Crystal record: FePtPdCu (I-4m2)

The starting structure is a calculated one from the Alexandria database (agm005179313).

The geometry is from PBEsol (VASP, 500 eV cutoff) under symmetry constraints. Values from the machine-learned potential MACE-MPA-0 follow a separate relaxation.

Computing times, on virtual CPUs of a shared Intel Xeon server
Method | k-points | One run
PBEsol (VASP) | 13×13×13 | not given
MS2 (GPAW) | 13×13×13 | 7.4 min on 8 CPUs
MACE-MPA-0 | n/a | under 1 s on 1 CPU
PBEsol+DMFT (w2dynamics) | 16×16×16 | not given
One run is the wall time to compute the 4-atom cell from scratch, at fixed geometry with those k-points, plus any analysis of its bands, orbitals and charges, which differs between methods. DMFT's k-points and times are for primitive cells, which can have fewer atoms, and one run covers its bands and all the iterations of its loop.

The anisotropy is the energy with the spins across an axis, as a mean over such directions, less that with them along it. Here that axis is the crystal's main axis of symmetry. It is the spin-orbit part alone, with no dipolar or shape energy, for a perfectly ordered crystal at 0 K, from the magnetic force theorem on a finer k-mesh than the one listed (in the first method, 23×23×23). In tests on 17 metals, PBEsol gave the measured sign for 16, but came within a factor of two for only 10. Bulk FePtPdCu was computed with parallel spins. At its relaxed geometry under PBEsol, the lower of two antiparallel starts ends about 50 meV per magnetic atom higher, and no other order was tried.

data_FePtPdCu
_symmetry_space_group_name_H-M 'I-4m2'
_symmetry_Int_Tables_number 119
_cell_length_a 3.887
_cell_length_b 3.887
_cell_length_c 7.021
_cell_angle_alpha 90
_cell_angle_beta 90
_cell_angle_gamma 90
loop_
_atom_site_label
_atom_site_fract_x
_atom_site_fract_y
_atom_site_fract_z
Fe1 0 0 0
Cu1 0 0 0.5
Pd1 0.5 0 0.25
Pt1 0 0.5 0.25

Formation energy (eV/atom): PBEsol gives −0.157, MACE-MPA-0 gives −0.191
Spin moment per atom (μB): PBEsol gives 0.96
Volume per atom (Å³): PBEsol gives 13.26, MACE-MPA-0 gives 13.88
Magnetocrystalline anisotropy (positive for an easy axis), in meV/atom: PBEsol gives −0.078

It has no band gap in PBEsol. In GPAW, PBEsol gives a magnetocrystalline anisotropy (positive for an easy axis) of −0.101 meV/atom. With levels on about a quarter more k-points along each axis than its usual fine mesh, PBEsol gives a magnetocrystalline anisotropy (positive for an easy axis) of −0.067 meV/atom. VdW-DF2 in the program VASP disagrees on the volume per atom, giving 15.21 Å³. Dynamical mean-field theory (PBEsol+DMFT in w2dynamics; U = 6.6 eV and J = 0.82 eV on Fe d; U = 5.1 eV and J = 0.7 eV on Pd d) describes the paramagnet at 600 K. Such results depend on U and J. The paramagnet is a bad metal, in which d electrons of Fe scatter too strongly to form quasiparticles, so it has no mass enhancement. It has unscreened d moments of up to 2.8 μB.

At 0 K, MACE-MPA-0 finds no imaginary vibration in a supercell of 32 atoms.